Relaxed structures: CuHf2Sb3

One point defect at a time was put into CuHf2Sb3: Sb vacancy (8-fold site); Hf vacancy. The perfect cell has 24 atoms. Its lattice was held, and the atoms relaxed.

A neutral Sb vacancy (8-fold site) in CuHf2Sb3 (P-4m2), 24-atom cell, relaxed in PBE (VASP):
{"group": "I-4m2", "cell": {"a": 7.845, "c": 17.137}, "sites": [["Cu", "8g", 0.246, 0.246, 0], ["Hf", "8i", 0, 0.2483, 0.6303], ["Hf", "8i", 0, 0.253, 0.1308], ["Sb", "2b", 0, 0, 0.5], ["Sb", "4f", 0, 0.5, 0.5], ["Sb", "8i", 0, 0.2488, 0.8166], ["Sb", "8i", 0, 0.2502, 0.3097]]}

A neutral Hf vacancy in CuHf2Sb3 (P-4m2), 24-atom cell, relaxed in PBE (VASP):
23
Lattice="0 7.8446 0 -7.8446 0 0 3.9223 3.9223 8.5685" pbc="T T T"
Cu 0 3.902 0.138
Cu 0 7.865 0.138
Hf -5.862 3.922 2.241
Hf -1.983 3.922 2.241
Hf -5.862 7.845 2.241
Hf -1.983 7.845 2.241
Sb 0 1.961 2.999
Sb -3.922 1.961 3.224
Sb 0 5.883 3.202
Sb -3.922 5.883 3.377
Sb -1.906 3.879 5.338
Sb 1.906 3.879 5.338
Sb -1.906 7.888 5.338
Sb 1.906 7.888 5.338
Hf 0 5.883 6.292
Hf -3.922 9.806 6.326
Hf -3.922 5.883 6.36
Sb -1.924 5.883 8.535
Sb 1.924 5.883 8.535
Sb -1.964 9.806 8.547
Sb 1.964 9.806 8.547
Cu 0 7.905 8.552
Cu 0 11.707 8.552
